Computed properties of TiTa3Si2C6 (P3m1)

TiTa3Si2C6 was built from TiMo3Si2C6 (P3m1; itself made from SiC by substitution) by replacing Mo by Ta.

r2SCAN: meta-GGA DFT (VASP), gave the structure
HSE06: hybrid DFT (VASP), at the r2SCAN geometry
PBEsol: plane-wave DFT (GPAW), relaxed for itself
MACE-MPA-0: machine-learned potential, relaxed for itself

Computing times, on virtual CPUs of a shared Intel Xeon server
Method | k-points | One run
r2SCAN (VASP) | 11×11×2 | not given
r2SCAN (GPAW) | 11×11×2 | 2.4 min on 8 CPUs
PBEsol (GPAW) | 11×11×2 | 1.7 min on 4 CPUs
r2SCAN+rVV10 (VASP) | 11×11×2 | not given
HSE06 (VASP) | 10×10×2 | not given
MACE-MPA-0 | n/a | under 1 s on 1 CPU
One run is the wall time to compute the 12-atom cell from scratch, at fixed geometry with those k-points, plus any analysis of its bands, orbitals and charges, which differs between methods. HSE06 (VASP) takes its exact exchange from every second k-point along each axis.

The formation energy's elemental references include diamond-cubic C. HSE06 tends to make a metal's bands too wide and its moments too large, so a GGA is often nearer to measurement. The density of states is a broadened average over interpolated bands, and can be 20% or more from the value at the Fermi level itself.

The crystal is trigonal (P3m1). Its primitive cell in extended XYZ format, in Å:
12
Lattice="3.2783 0 0 -1.6391 2.8391 0 0 0 16.4254" pbc="T T T"
C 0 0 14.633
C 0 0 5.922
C 0 1.893 11.749
C 1.639 0.946 3.435
C 1.639 0.946 8.823
C 0 1.893 0.624
Si 1.639 0.946 5.337
Si 0 0 0.1
Ti 0 1.893 2.739
Ta 0 1.893 13.794
Ta 1.639 0.946 10.931
Ta 0 0 8.084

Formation energy (eV/atom): r2SCAN gives −0.144, PBEsol gives 0.020, MACE-MPA-0 gives −0.049
Volume per atom (Å³): r2SCAN gives 12.74, PBEsol gives 12.59, MACE-MPA-0 gives 12.70
Bulk modulus (GPa): MACE-MPA-0 gives 162
Density of states within 0.4 eV of E_F (states/eV per atom): r2SCAN gives 0.23, HSE06 gives 0.18, PBEsol gives 0.26

It has no band gap in r2SCAN, and the states at the Fermi level are mainly Ta d. It has none in HSE06 either.

At 0 K, MACE-MPA-0 finds no imaginary vibration in a supercell of 48 atoms.